Relaxed structures from a DFT study of interstitial Cr in BaTiO3 (P4mm)

They can include metastable forms and reference structures, such as a clean host or a free molecule. Learned potentials proposed many of the starting structures, and made any amorphous part.

A periodic cell (Ba12CrO36Ti12, charge +4, atomic moments summing to 1.8 μB), relaxed in r2SCAN:
61
Lattice="-3.972 -7.944 -4.1134 3.972 -7.944 4.1134 -7.944 3.972 4.1134" pbc="T T T"
Ti -6.083 -5.875 -2.165
O -2.021 -11.909 -2.025
O -3.959 -9.753 -1.985
O -5.786 -7.958 -1.966
Cr -3.969 -7.967 -2.011
O -2.15 -7.967 -1.964
O -3.972 -6.177 -1.95
O -7.923 -6.007 -2.021
O -2.029 -4.017 -2.016
Ba -3.967 -11.892 -0.015
Ba -0.028 -7.957 -0.019
Ba -7.964 -3.986 -0.039
Ba -3.976 -4.025 -0.013
O -1.963 -13.932 0.138
O -5.917 -9.914 0.099
O -9.938 -5.961 0.117
O -5.95 -5.98 0.149
O -5.942 -2.024 0.124
O -1.957 -1.987 0.133
O -1.992 -9.94 0.167
O -1.99 -5.978 0.159
Ba -3.952 -7.934 0.57
Ti -5.962 -9.944 1.934
Ti -9.807 -6.082 1.93
Ti -2.101 -2.108 1.95
Ti -5.962 -1.992 1.943
Ti -1.949 -9.961 2.002
O 1.943 -7.963 2.015
Ti -1.895 -5.972 2.005
Ti -5.941 -5.904 1.993
Ti -9.821 -1.899 1.953
O -1.945 -11.964 2.126
O 0.014 -9.978 2.119
O -7.974 -5.946 2.108
O 0.012 -5.947 2.1
O -5.971 -3.973 2.122
O -1.936 -3.955 2.113
O -7.966 -2.021 2.093
O -3.951 -1.986 2.093
O -5.95 -0.025 2.082
O -3.96 -9.978 2.165
O -5.986 -7.982 2.161
O -1.934 -7.957 2.178
O -3.987 -5.934 2.173
Ba -7.951 -7.99 4.064
Ba -3.966 -7.952 4.114
Ba 0.025 -7.967 4.069
Ba -3.978 -3.993 4.053
Ba -7.941 0.011 4.063
Ba -3.938 -0.019 4.085
O -6.007 -5.989 4.196
O -1.945 -5.972 4.185
O -5.979 -1.972 4.182
O -6 -9.987 4.262
Ti -6.024 -5.975 6.003
Ti -2.005 -6.011 6.004
Ti -5.977 -2 5.991
O -3.97 -6.017 6.129
O -3.998 -1.984 6.142
O -1.962 -4.005 6.156
Ba -3.988 -4.006 7.706

A periodic cell (Ba12CrO36Ti12, charge +2, atomic moments summing to 3.5 μB), relaxed in r2SCAN:
61
Lattice="-3.972 -7.944 -4.1134 3.972 -7.944 4.1134 -7.944 3.972 4.1134" pbc="T T T"
Ti -6.019 -5.907 -2.182
O -1.994 -11.898 -2.035
O -3.955 -9.888 -2.005
O -5.904 -7.945 -1.987
Cr -3.964 -7.949 -2.044
O -2.023 -7.945 -1.982
O -7.921 -5.975 -2.026
O -3.968 -6.009 -1.973
O -2.005 -3.991 -2.026
Ba -3.961 -11.871 -0.022
Ba -0.044 -7.937 -0.021
Ba -7.957 -3.977 -0.034
Ba -3.974 -4.015 -0.012
O -1.97 -13.909 0.107
O -5.92 -9.899 0.121
O -9.93 -5.95 0.086
O -5.94 -2.01 0.123
O -1.969 -1.982 0.1
O -1.987 -9.928 0.179
O -5.954 -5.962 0.174
O -1.983 -5.955 0.17
Ba -3.953 -7.917 0.531
Ti -5.964 -9.93 1.95
Ti -9.881 -6.017 1.912
Ti -2.044 -2.038 1.938
Ti -9.889 -1.941 1.933
O -5.926 -11.927 2.047
Ti -1.953 -9.956 2.01
O 1.94 -7.943 2.012
Ti -5.989 -5.912 2.009
Ti -1.938 -5.933 2.011
Ti -5.97 -1.989 1.955
O -1.968 -11.943 2.128
O 0.013 -9.966 2.119
O -7.969 -5.946 2.109
O 0.021 -5.925 2.099
O -5.972 -3.958 2.134
O -1.956 -3.946 2.119
O -7.957 -1.984 2.086
O -3.949 -1.985 2.095
O -5.939 -0.001 2.08
O -3.962 -9.954 2.168
O -5.98 -7.952 2.167
O -1.935 -7.944 2.18
O -3.964 -5.92 2.18
Ba -3.975 -3.967 4.05
Ba -7.964 -7.971 4.067
Ba 0.029 -7.955 4.072
Ba -3.966 -7.944 4.121
Ba -7.956 0.024 4.058
Ba -3.937 -0.001 4.074
O -5.991 -9.96 4.225
O -6.006 -5.972 4.197
O -1.936 -5.954 4.189
O -5.979 -1.952 4.174
Ti -6.014 -5.984 6.016
Ti -1.969 -5.997 6.016
Ti -5.997 -1.965 5.997
O -3.966 -6.002 6.123
O -3.986 -1.964 6.141
Ba -3.996 -3.992 7.709

A periodic cell (Ba12CrO36Ti12, charge +6), relaxed in r2SCAN:
61
Lattice="-3.972 -7.944 -4.1134 3.972 -7.944 4.1134 -7.944 3.972 4.1134" pbc="T T T"
O -3.891 -6.034 -2.529
Ti -6.081 -5.877 -2.209
O -2.071 -11.834 -2.015
O -7.889 -6.012 -1.983
O -1.992 -3.958 -1.983
O -3.776 -9.381 -1.802
O -5.408 -7.736 -1.795
Cr -3.529 -7.473 -1.708
O -2.572 -6.525 -0.559
Ba -7.889 -7.96 0.043
Ba -0.068 -7.913 -0.002
Ba -7.872 -3.987 -0.042
Ba -0.026 -3.976 -0.002
Ba -3.964 -11.862 0.068
Ba -3.915 -4 0.053
O -5.956 -9.949 0.169
O -1.952 -9.881 0.189
O -5.888 -5.923 0.205
O -5.878 -2.007 0.17
O -1.899 -1.926 0.268
Ba -4.142 -8.136 0.707
O -10.026 -3.889 1.589
Ti -9.692 -1.751 1.771
Ti -9.852 -6.064 1.922
Ti -1.929 -9.967 2.025
O 1.917 -7.926 2.024
Ti -5.966 -5.908 2.022
O -0.048 -5.918 2.002
Ti -5.875 -2.026 1.991
O -1.864 -11.965 2.13
O -5.956 -11.926 2.132
Ti -6.107 -10.07 2.07
O -7.972 -9.92 2.105
O -8.008 -5.846 2.089
O -1.862 -3.911 2.129
Ti -2.001 -2.059 2.088
O -7.92 -1.967 2.12
O -5.93 0.019 2.105
O -3.856 -10.011 2.24
O 0.05 -9.947 2.156
O -1.925 -7.893 2.194
O -6.022 -7.844 2.231
O -3.88 -5.893 2.167
O -5.92 -3.909 2.173
O -3.867 -1.892 2.16
Ti -1.969 -5.995 2.406
Ba -7.987 -7.906 4.04
O -5.862 -9.834 4.078
Ba 0.033 -7.997 4.127
Ba -3.911 -7.903 4.146
Ba -3.995 -3.951 4.116
O -6.001 1.917 4.143
O 1.896 -5.97 4.187
O -5.999 -5.927 4.208
O -1.914 -5.936 4.209
O -5.962 -1.929 4.228
Ti -6.043 -5.916 5.998
Ti -6.072 -2.013 6.038
O -3.946 -5.999 6.148
Ti -2.046 -6.065 6.255
Ba -4.108 -4.057 7.888

A periodic cell (Ba12CrO36Ti12, charge +3, atomic moments summing to 2.7 μB), relaxed in r2SCAN:
61
Lattice="-3.972 -7.944 -4.1134 3.972 -7.944 4.1134 -7.944 3.972 4.1134" pbc="T T T"
Ti -6.048 -5.895 -2.185
O -2.014 -11.908 -2.033
O -3.962 -9.825 -1.999
O -5.829 -7.962 -1.984
Cr -3.97 -7.97 -2.015
O -2.108 -7.964 -1.976
O -3.968 -6.109 -1.966
O -7.911 -6.006 -2.024
O -2.024 -4.021 -2.025
Ba -3.967 -11.88 -0.017
Ba -0.041 -7.954 -0.022
Ba -7.957 -3.992 -0.034
Ba -3.975 -4.038 -0.015
O -1.971 -13.922 0.111
O -5.922 -9.916 0.123
O -9.927 -5.97 0.094
O -5.939 -2.028 0.128
O -1.971 -2.003 0.103
O -1.989 -9.941 0.185
O -5.954 -5.978 0.172
O -1.985 -5.974 0.177
Ba -3.952 -7.931 0.56
Ti -9.84 -6.064 1.914
Ti -2.071 -2.09 1.931
Ti -9.856 -1.924 1.931
Ti -1.954 -9.966 2.012
Ti -5.963 -9.937 1.953
O 1.94 -7.962 2.015
Ti -1.907 -5.966 2.014
Ti -5.955 -5.907 2.007
Ti -5.963 -1.992 1.951
O -1.95 -11.966 2.126
O 0.014 -9.981 2.123
O -7.983 -5.948 2.112
O 0.016 -5.943 2.105
O -5.972 -3.973 2.134
O -1.943 -3.953 2.116
O -7.971 -2.019 2.088
O -3.946 -1.99 2.092
O -5.946 -0.029 2.084
O -3.957 -9.976 2.173
O -5.987 -7.978 2.169
O -1.932 -7.956 2.187
O -3.982 -5.931 2.184
Ba -7.959 -7.983 4.065
Ba -3.964 -7.951 4.122
Ba 0.027 -7.968 4.076
Ba -3.973 -3.984 4.054
Ba -7.948 0.008 4.06
Ba -3.928 -0.018 4.078
O -5.989 -9.977 4.231
O -6.01 -5.988 4.202
O -1.939 -5.969 4.192
O -5.98 -1.97 4.181
Ti -6.025 -5.983 6.016
Ti -1.989 -6.004 6.017
Ti -5.983 -1.993 5.998
O -3.964 -6.021 6.129
O -3.997 -1.981 6.146
O -1.955 -4.011 6.164
Ba -3.992 -4.008 7.719

A periodic cell (Ba12CrO36Ti12, charge +5, atomic moments summing to 0.9 μB), relaxed in r2SCAN:
61
Lattice="-3.972 -7.944 -4.1134 3.972 -7.944 4.1134 -7.944 3.972 4.1134" pbc="T T T"
O -3.93 -6.009 -2.494
Ti -6.066 -5.882 -2.222
O -2.068 -11.836 -2.014
O -7.888 -6.01 -1.984
O -1.984 -3.967 -1.989
O -3.802 -9.434 -1.817
O -5.462 -7.765 -1.814
Cr -3.558 -7.506 -1.738
O -2.577 -6.539 -0.591
Ba -7.874 -7.957 0.035
Ba -0.084 -7.909 -0.005
Ba -7.864 -3.991 -0.041
Ba -3.919 -4.027 0.031
Ba -0.023 -3.973 -0.011
Ba -3.962 -11.842 0.058
O -5.95 -9.942 0.18
O -1.943 -9.882 0.199
O -5.894 -5.913 0.213
O -5.872 -2.014 0.171
O -1.898 -1.932 0.247
Ba -4.131 -8.116 0.742
O -9.996 -3.932 1.622
Ti -9.72 -1.779 1.76
Ti -9.858 -6.053 1.919
Ti -1.945 -9.987 2.037
O 1.925 -7.92 2.038
Ti -5.992 -5.921 2.03
O -0.045 -5.912 1.992
Ti -5.883 -2.029 1.994
O -1.868 -11.963 2.123
O -5.949 -11.92 2.138
Ti -6.091 -10.06 2.07
O -7.965 -9.916 2.111
O -8.007 -5.849 2.093
O -1.859 -3.901 2.121
O -7.932 -1.963 2.117
Ti -1.99 -2.04 2.069
O -5.93 0.023 2.097
O -3.837 -10.041 2.245
O 0.062 -9.949 2.166
O -1.918 -7.878 2.204
O -6.058 -7.817 2.237
O -3.868 -5.88 2.178
O -5.923 -3.896 2.186
O -3.863 -1.893 2.158
Ti -1.966 -5.985 2.409
Ba -7.99 -7.902 4.042
O -5.849 -9.819 4.063
Ba 0.032 -7.999 4.133
Ba -3.911 -7.905 4.15
Ba -3.99 -3.944 4.125
O -5.992 1.903 4.136
O 1.88 -5.965 4.171
O -5.998 -5.919 4.218
O -1.9 -5.921 4.209
O -5.958 -1.924 4.227
Ti -6.04 -5.917 6.012
Ti -6.07 -2.005 6.042
O -3.934 -5.991 6.153
Ti -2.028 -6.062 6.257
Ba -4.084 -4.037 7.888

A periodic cell (Ba12CrO36Ti12, charge +6), relaxed in r2SCAN:
61
Lattice="-3.972 -7.944 -4.1134 3.972 -7.944 4.1134 -7.944 3.972 4.1134" pbc="T T T"
Ti -6.033 -5.991 -2.274
O -3.976 -6.006 -2.123
O -1.999 -11.884 -2.034
O -3.927 -9.848 -1.994
Ba -4.334 -3.968 -0.575
Ba -7.975 -3.954 -0.108
O -2.002 -9.842 0.021
Ba -3.886 -7.737 0.003
Ba -3.836 -11.904 0.093
O -5.939 -9.806 0.052
O -5.969 -5.958 0.09
O -9.916 -5.939 0.058
O -5.993 -1.981 0.078
O -2.106 -5.305 0.532
O -2.103 -2.649 0.529
Cr -2.907 -3.984 1.534
Ti -2.013 -9.884 1.825
Ti -9.985 -1.97 1.755
O -2.06 -11.899 1.909
Ti -9.876 -5.926 1.936
Ti -6.084 -5.824 1.921
Ti -6.125 -1.994 1.912
O 1.91 -11.924 1.999
O -3.978 -9.892 2.039
O -0.047 -9.875 1.994
Ti -5.885 -9.756 2.007
O -2.058 -7.902 2.02
O -3.951 -2.671 2.041
O -2.03 -0.033 2.017
O -7.918 -9.89 2.095
O -5.86 -7.901 2.083
O -7.962 -5.966 2.057
O -3.951 -5.307 2.055
O -6.152 -3.974 2.072
O -9.905 -3.902 2.077
O -8 -1.925 2.059
O -5.828 -0.136 2.118
O -3.943 1.933 2.06
O 1.998 -8.045 2.176
O 0.046 -6.034 2.155
Ti -1.713 -6.161 2.345
Ti -1.719 -1.778 2.311
O -1.821 -3.981 2.742
Ba -7.962 -7.917 3.994
Ba -7.831 -0.014 4.035
O -5.955 -9.932 4.057
Ba 0.063 -8.131 4.147
Ba -3.962 -7.932 4.114
O -5.944 -5.933 4.113
Ba -7.942 -3.918 4.076
Ba -4 0.015 4.102
O -1.959 -6.104 4.191
O 1.976 -6.009 4.157
O -5.945 -2.032 4.266
Ba -4.029 -3.955 4.412
Ti -5.975 -5.994 5.911
Ti -5.874 -1.96 6.093
O -3.966 -6.051 6.2
Ti -1.977 -5.929 6.169
O -1.957 -4.076 6.152
Ba -3.95 -3.988 8.145

A periodic cell (Ba12CrO36Ti12, charge +6), relaxed in r2SCAN:
61
Lattice="-3.972 -7.944 -4.1134 3.972 -7.944 4.1134 -7.944 3.972 4.1134" pbc="T T T"
Ba -3.992 -7.873 -4.048
Ti -6.098 -5.927 -2.196
O -3.941 -6 -2.071
Ti -2.015 -9.868 -2.008
O -2.004 -11.89 -1.949
Ba -4.058 -3.959 -0.387
Ba -4.024 -7.969 -0.101
O -1.843 -6.13 -0.076
O -2.013 -9.912 0.015
O -6.038 -5.952 0.045
Ba -7.913 -3.916 0.004
O -2.044 -13.893 0.101
O -9.888 -6.007 0.099
O -2.04 -1.967 0.075
O -5.943 -9.965 0.244
O -5.835 -2.061 0.182
O -3.895 -5.887 1.59
O -2.082 -4.087 1.566
Ti -1.766 -6.23 1.73
Ti -2.015 -9.978 1.87
Ti -6.069 -6.052 1.875
Ti -1.916 -1.879 1.875
O -2.052 -11.914 2.004
O -0.024 -9.935 2.01
Ti -9.981 -1.964 1.951
Ti -5.962 -1.935 2
Ti -5.851 -9.872 2.07
O -3.921 -9.91 2.123
O -1.989 -7.985 2.105
O -5.84 -7.895 2.124
O -7.897 -5.94 2.091
Ti 1.973 -5.78 2.094
O -9.924 -4.06 2.051
O -7.776 -2.11 2.087
O -0.037 -2.057 2.071
O -9.873 -0.062 2.109
O -5.823 -0.068 2.096
O -2.082 -0.06 2.079
O -5.914 -11.954 2.206
O 1.931 -8.004 2.238
O -0.027 -5.947 2.16
O -7.949 -9.825 2.269
O -5.413 -4.176 2.279
O -3.753 -2.548 2.323
Cr -3.515 -4.43 2.401
O -2.574 -5.381 3.542
Ba -7.91 -0.035 4.039
Ba -0.024 -7.96 4.081
Ba -7.91 -7.932 4.109
Ba -7.791 -4.031 4.058
Ba -0.099 -3.966 4.132
Ba -3.95 -0.07 4.133
O -5.874 -9.915 4.21
Ba -3.916 -7.906 4.165
O -5.856 -5.972 4.285
O -5.965 -1.95 4.339
Ba -4.132 -3.755 4.822
Ti -6.005 -5.961 6.107
O -0.045 -5.972 6.122
O -3.857 -6.005 6.258
Ti -1.994 -5.903 6.516

A periodic cell (Ba12CrO36Ti12, charge +5, atomic moments summing to 0.9 μB), relaxed in r2SCAN:
61
Lattice="-3.972 -7.944 -4.1134 3.972 -7.944 4.1134 -7.944 3.972 4.1134" pbc="T T T"
Ti -6.145 -5.96 -2.191
O -4.026 -5.928 -2.085
O -1.971 -11.937 -2.001
O -2.074 -7.968 -1.985
Ti -2.268 -6.163 -1.846
Ba -8.037 -4.061 -0.1
O -2.006 -10.004 0.041
Ba -4.074 -7.998 -0.05
O -6.047 -5.969 -0.007
O -2.11 -5.948 0.043
Ba -4.053 -3.965 -0.024
Ba -0.01 -8.13 0.146
O -9.972 -5.993 0.103
O -1.995 -2.015 0.082
Ba 0.01 -3.914 0.207
O -6.614 -1.884 0.474
Cr -7.982 -1.151 1.489
Ti -5.981 -9.956 1.8
Ti -2.079 -9.974 1.829
Ti -6.063 -5.971 1.808
O -4.076 -5.885 1.921
Ti -1.933 -5.862 1.949
Ti -1.938 -1.917 1.919
O -4.04 -9.927 1.995
O -1.986 -8.057 2.042
O -6.065 -7.954 1.991
Ti -9.914 -6.054 1.96
O -0.064 -5.975 2.039
O -4.02 -1.965 2.028
O -4.058 1.863 2.04
O -2.089 -11.963 2.088
O -5.969 -11.916 2.074
O 0.001 -10.076 2.147
O 1.936 -7.946 2.13
O -7.985 -5.939 2.067
O -5.985 -3.993 2.09
O -2.043 -4.014 2.077
O -0.051 -2.003 2.117
O -9.422 -0.071 2.079
O -6.511 -0.105 2.059
O -2.019 -0.02 2.058
O -7.953 -9.979 2.16
Ti -5.777 -2.181 2.301
O -7.986 -2.225 2.667
Ba -4.033 -7.609 3.547
Ba -7.905 -7.983 4.094
Ba -0.118 -7.999 4.059
Ba 3.955 -7.96 4.095
O 1.916 -5.986 4.135
Ba -3.98 -4.041 4.113
Ba -0.046 -4.012 4.053
O -2.08 -2.021 4.133
Ba -4.033 -0.001 4.088
O -2.035 -5.973 4.17
O -5.889 -2.024 4.191
O -5.995 -5.986 4.293
O -5.42 -9.803 4.594
Ti -2.139 -5.907 6.045
Ti -5.967 -5.961 6.118
O -3.981 -5.815 6.202
Ti -5.911 -2.06 6.217

A periodic cell (Ba12CrO36Ti12, charge +4, atomic moments summing to 1.8 μB), relaxed in r2SCAN:
61
Lattice="-3.972 -7.944 -4.1134 3.972 -7.944 4.1134 -7.944 3.972 4.1134" pbc="T T T"
O -4.045 -5.967 -2.086
Ti -2.152 -5.94 -2.145
O -5.852 -8.005 -1.999
O -2.089 -7.984 -2.004
O -7.852 -6 -1.908
Ti -5.99 -5.906 -1.674
Ba -0.072 -7.959 -0.063
Ba -0.171 -11.909 0.03
Ba -3.976 -8.027 0.049
O -2.117 -5.959 0.038
Ba -3.969 -3.91 0.048
O -5.923 -6.017 0.133
O -9.989 -5.894 0.07
Ba -7.981 -3.893 0.122
O -5.886 -1.958 0.139
O -1.901 -2.034 0.169
O -1.994 -9.954 0.308
O -5.979 -9.893 0.282
Ba -4.106 -11.72 0.785
O 0.01 -5.956 1.669
Ti -2.08 -6.018 1.882
Ti -9.911 -5.887 1.867
Ti -6.012 -1.947 2.011
Ti -1.994 -1.939 1.993
O 1.908 -11.908 2.057
Ti -6.029 -9.767 2.136
Ti -1.942 -9.833 2.135
O 1.994 -7.968 2.113
O -7.981 -5.988 2.095
O -3.934 -5.933 2.127
O -5.962 -4.049 2.084
O -3.821 -2.093 2.12
O -7.924 -2.015 2.079
O -5.913 -0.045 2.145
O -8.001 -9.914 2.188
O 0.038 -9.892 2.17
O -6.002 -7.911 2.209
O -1.917 -7.894 2.16
Ti -6.015 -5.898 2.158
O -1.571 -4.123 2.247
O -1.957 -11.959 2.271
O -6.05 -11.946 2.27
O -3.974 -9.807 2.326
O 0.141 -2.389 2.299
Cr 0.355 -4.359 2.461
O 1.383 -5.436 3.575
Ba -8.016 -0.006 3.795
Ba -3.966 -7.909 4.15
Ba 3.919 -7.942 4.102
Ba -3.858 -4.007 4.092
O -5.845 -2.12 4.061
Ba -3.971 -0.036 4.091
Ba 0.029 -7.852 4.166
O -6.009 -5.936 4.171
O -6.036 -9.912 4.253
O -1.911 -5.95 4.327
O -6.003 -0.014 5.816
Ti -5.84 -2.183 5.9
Ti -6.027 -5.99 6.049
Ti -2.072 -5.929 6.147
O -4.004 -5.97 6.174

A periodic cell (Ba12CrO36Ti12, charge +5, atomic moments summing to 0.9 μB), relaxed in r2SCAN:
61
Lattice="-3.972 -7.944 -4.1134 3.972 -7.944 4.1134 -7.944 3.972 4.1134" pbc="T T T"
Ti -6.029 -5.99 -2.271
O -3.973 -6.014 -2.115
O -3.945 -9.858 -1.99
O -1.963 -7.908 -2.024
Ba -4.325 -3.971 -0.562
Ba -7.979 -3.955 -0.102
O -2.006 -9.849 0.024
Ba -7.973 -7.909 0
Ba -3.897 -7.732 0.016
Ba -3.846 -11.901 0.092
O -5.939 -9.808 0.058
O -5.973 -5.95 0.085
O -9.925 -5.936 0.068
O -5.992 -1.983 0.077
O -2.104 -5.374 0.512
O -2.104 -2.595 0.499
Cr -2.868 -3.975 1.505
Ti -2.019 -9.89 1.829
Ti -9.967 -1.93 1.768
O -2.058 -11.907 1.918
Ti -9.87 -5.855 1.939
Ti -6.027 -5.796 1.927
Ti -6.07 -1.998 1.917
O 1.911 -11.948 2.003
O -3.977 -9.901 2.045
O -0.054 -9.893 1.996
Ti -5.903 -9.762 2.002
O -2.05 -7.926 2.037
O -2.022 -0.015 2.034
O -7.914 -9.897 2.099
O -5.864 -7.913 2.088
O -7.968 -5.978 2.063
O -3.932 -5.41 2.065
O -6.164 -3.974 2.053
O 1.955 -3.992 2.087
O -3.92 -2.548 2.051
O -7.996 -1.939 2.066
O -5.834 -0.132 2.12
O -3.944 1.936 2.06
O 1.998 -8.095 2.19
O 0.032 -6.054 2.161
Ti -1.751 -6.167 2.322
Ti -1.76 -1.772 2.295
O -1.795 -3.985 2.694
Ba -7.952 -7.904 3.988
Ba -7.841 -0.009 4.038
O -5.954 -9.933 4.073
Ba 0.064 -8.134 4.145
Ba -3.967 -7.933 4.112
O -5.951 -5.931 4.118
Ba -7.934 -3.912 4.078
O -1.96 -6.1 4.195
O 1.98 -6.012 4.156
O -5.953 -2.033 4.264
Ba -4.043 -3.941 4.363
Ti -5.975 -5.97 5.92
Ti -1.984 -5.928 6.149
O -1.97 -4.072 6.148
Ti -5.892 -1.9 6.095
O -3.964 -6.058 6.199
Ba -3.955 -3.985 8.144

A periodic cell (Ba26CrO78Ti26, charge +4, atomic moments summing to 1.8 μB), relaxed in r2SCAN:
131
Lattice="11.9159 3.972 0 0 11.9159 -4.1134 3.972 0 12.3402" pbc="T T T"
Ti 6.031 9.946 -2.159
Ti 9.969 9.879 -2.167
Ti 9.818 13.782 -2.163
Ti 2.115 9.811 -2.139
O 1.954 7.975 -1.991
O 5.95 7.971 -2.005
O 11.913 9.942 -2.001
O 3.945 9.976 -1.997
O 7.944 9.961 -2.011
O 5.965 11.939 -1.998
O 9.964 11.951 -2
O 7.966 13.934 -2.01
O 11.905 14.083 -1.954
O 1.809 11.922 -1.945
Ba 3.992 3.99 -0.065
Ba 7.938 3.976 -0.065
Ba 11.919 7.939 -0.054
Ba 7.925 7.953 -0.052
Ba 3.991 7.935 -0.016
Ba 3.979 11.912 0.013
Ba 7.93 11.906 -0.01
Ba 11.912 11.93 0
O 1.975 1.97 0.147
O 5.959 1.983 0.121
O 5.966 5.95 0.11
O 9.958 5.934 0.131
O 1.981 5.952 0.121
O 1.97 9.94 0.139
O 5.958 9.926 0.11
O 9.936 9.927 0.113
O 9.937 13.91 0.141
Ti 5.96 1.985 1.947
Ti 5.888 5.946 1.948
Ti 9.923 9.976 1.945
Ti 2.105 2.106 1.964
Ti 1.947 6.001 1.951
Ti 9.809 6.068 1.955
Ti 2.036 9.902 1.999
Ti 5.98 9.913 1.951
Ti 9.892 13.893 1.997
O 3.958 1.954 2.114
O 1.958 3.938 2.116
O 5.958 3.949 2.108
Cr 11.923 3.969 2.109
O 3.982 5.926 2.098
O 7.98 5.907 2.103
O 1.995 7.912 2.108
O 5.974 7.911 2.095
O 9.97 7.906 2.107
O 3.976 9.896 2.108
O 7.958 9.9 2.092
O 11.925 9.914 2.101
O 5.955 11.901 2.093
O 9.922 11.885 2.109
O 7.941 13.88 2.109
O 10.115 3.965 2.155
O 11.929 5.773 2.155
O 11.912 13.861 2.166
O 13.929 15.875 2.174
Ba 3.983 11.906 4.032
Ba 3.994 3.983 4.108
Ba 7.951 3.973 4.118
Ba 3.985 7.922 4.084
Ba 7.943 7.936 4.085
Ba 11.916 7.934 4.121
Ba 7.936 11.901 4.08
Ba 11.899 11.9 4.084
O 5.965 1.987 4.226
O 5.971 5.951 4.221
O 5.979 9.903 4.182
O 9.93 9.915 4.222
O 13.905 9.918 4.221
O 9.912 13.882 4.224
O 13.895 13.861 4.191
O 1.979 1.976 4.256
O 9.946 5.941 4.258
Ba 11.916 3.983 4.698
Ti 5.99 9.87 6.006
Ti 13.869 13.846 6.011
Ti 5.975 1.981 6.063
Ti 5.955 5.941 6.057
Ti 9.89 6.03 6.113
Ti 13.954 6.015 6.113
O 3.972 9.904 6.145
Ti 13.904 9.928 6.052
Ti 9.931 9.95 6.053
O 5.984 11.932 6.143
Ti 9.916 13.904 6.053
O 3.979 1.998 6.224
O 5.974 3.978 6.206
O 3.979 5.971 6.214
O 7.942 5.969 6.227
O 5.967 7.954 6.207
O 9.919 7.951 6.227
O 13.918 7.956 6.224
O 7.936 9.929 6.205
O 11.915 9.922 6.205
O 9.918 11.915 6.217
O 13.894 11.916 6.21
O 11.917 13.894 6.204
O 9.901 3.951 6.289
O 11.911 5.988 6.289
Ba 3.973 11.912 7.7
Ba 3.992 3.988 8.186
Ba 7.954 3.99 8.194
Ba 3.98 7.946 8.168
Ba 7.952 7.951 8.185
Ba 11.907 7.965 8.19
Ba 7.946 11.912 8.169
Ba 11.903 11.897 8.159
O 5.978 2.008 8.298
Ba 11.903 3.979 8.27
O 5.957 5.976 8.349
O 9.914 5.984 8.345
O 13.904 5.998 8.307
O 9.925 9.947 8.349
O 13.911 9.945 8.349
O 5.932 9.961 8.379
O 13.918 13.92 8.359
Ti 5.988 1.988 10.114
Ti 13.869 5.972 10.126
Ti 5.965 5.906 10.175
Ti 9.915 5.981 10.178
O 3.979 2.025 10.264
O 7.939 2.002 10.325
O 5.964 3.989 10.322
O 9.937 3.982 10.325
O 13.879 3.985 10.255
O 7.936 5.985 10.336
O 11.925 5.985 10.318
O 13.899 7.965 10.326
